Relaxed structures: RhSn4

Films of RhSn4 were cut with (010) or (110) faces. Each has the bulk's composition, and bare surfaces. The in-plane lattice was held at the bulk's, and all atoms relaxed.

The (010) surface of RhSn4 (Ccce), 11.5 Å film, relaxed in r2SCAN (VASP):
20
Lattice="6.2729 0 0 0 6.3205 0 0 0 21.6868" pbc="T T F"
Sn 4.491 1.373 6.402
Sn 1.355 1.787 6.402
Sn 4.918 4.533 6.402
Sn 1.782 4.948 6.402
Rh 0 0 8.063
Rh 3.136 3.16 8.063
Sn 2.052 1.109 9.407
Sn 5.189 2.051 9.407
Sn 1.084 4.27 9.407
Sn 4.22 5.211 9.407
Sn 5.189 1.109 12.28
Sn 2.052 2.051 12.28
Sn 4.22 4.27 12.28
Sn 1.084 5.211 12.28
Rh 3.136 0 13.624
Rh 0 3.16 13.624
Sn 1.355 1.373 15.285
Sn 4.491 1.787 15.285
Sn 1.782 4.533 15.285
Sn 4.918 4.948 15.285

The (010) surface of RhSn4 (Ccce), 11.5 Å film, relaxed in PBEsol (VASP):
20
Lattice="6.2465 0 0 0 6.3129 0 0 0 21.6868" pbc="T T F"
Sn 4.251 1.144 6.533
Sn 1.127 2.012 6.533
Sn 5.119 4.301 6.533
Sn 1.996 5.169 6.533
Rh 0 0 8.052
Rh 3.123 3.156 8.052
Sn 2.063 1.078 9.411
Sn 5.187 2.078 9.411
Sn 1.06 4.235 9.411
Sn 4.183 5.235 9.411
Sn 5.187 1.078 12.276
Sn 2.063 2.078 12.276
Sn 4.183 4.235 12.276
Sn 1.06 5.235 12.276
Rh 3.123 0 13.635
Rh 0 3.156 13.635
Sn 1.127 1.144 15.154
Sn 4.251 2.012 15.154
Sn 1.996 4.301 15.154
Sn 5.119 5.169 15.154
